Computed properties of Sr8BiSb3O2 (Amm2)

Sr8BiSb3O2 was derived from Ca4Bi2O (I4mm) by replacing Ca by Sr, then replacing 75% of the Bi by Sb in an ordered pattern.

r2SCAN: meta-GGA DFT (VASP), gave the structure
HSE06: hybrid DFT (VASP), at the r2SCAN geometry
PBEsol: plane-wave DFT (VASP), relaxed for itself

Computing times, on virtual CPUs of a shared Intel Xeon server
Method | k-points | One run
r2SCAN (VASP) | 4×4×4 | not given
r2SCAN (GPAW) | 4×4×4 | 18 min on 8 CPUs
PBEsol (VASP) | 4×4×4 | not given
r2SCAN+D4 (VASP) | 4×4×4 | not given
MS-PBEl (VASP) | 4×4×4 | not given
M06-SX (VASP) | 2×2×2 | not given
HSE06 (VASP) | 2×2×2 | not given
One run is the wall time to compute the 14-atom cell from scratch, at fixed geometry with those k-points, plus any analysis of its bands, orbitals and charges, which differs between methods.

Spin-orbit coupling is left out of the properties listed below, though the crystal holds Bi and Sb.

The crystal is orthorhombic (Amm2). Its primitive cell in extended XYZ format, in Å:
14
Lattice="-4.9888 4.9888 0 -4.9888 -4.9888 0 2.4944 2.4944 8.7611" pbc="T T T"
O 0 0 2.579
O -4.989 0 2.579
Sr -2.494 -2.494 8.704
Sr -2.494 2.494 8.672
Sr 0 0 5.867
Sr -4.989 0 5.865
Sr -4.983 2.493 2.773
Sr -4.995 -2.493 2.773
Sr -7.481 -0.006 2.773
Sr -2.496 0.006 2.773
Sb -2.494 2.494 0.395
Sb -2.494 -2.494 0.399
Sb -2.494 2.494 5.205
Bi -2.494 -2.494 5.238

Band gap (eV): r2SCAN gives 1.34, HSE06 gives 1.57, PBEsol gives 0.89
Formation energy (eV/atom): r2SCAN gives −1.804, PBEsol gives −1.602
Volume per atom (Å³): r2SCAN gives 31.15, PBEsol gives 30.19
Harmonic-mean electron mass (m_e): r2SCAN gives 0.240, PBEsol gives 0.195
Harmonic-mean hole mass (m_e): r2SCAN gives 0.30, PBEsol gives 0.25

In r2SCAN the gap is indirect; the valence edge is mainly Sb p and Bi p; the conduction edge is mainly Sr d.

At 0 K, the machine-learned potential MACE-MPA-0 finds it unstable, with imaginary vibration in a supercell of 56 atoms (down to 25i cm⁻¹).